Relaxed structures: FeTe

The crystal structure of FeTe was changed from P63/mmc to Pnma or zinc blende. The composition was held, and the atoms and the lattice relaxed within each structure's symmetry.

FeTe (F-43m), spin-polarized, not the ground state, relaxed in PBEsol (GPAW):
{"group": "F-43m", "cell": {"a": 5.782}, "sites": [["Fe", "4a", 0, 0, 0], ["Te", "4d", 0.25, 0.25, 0.75]]}
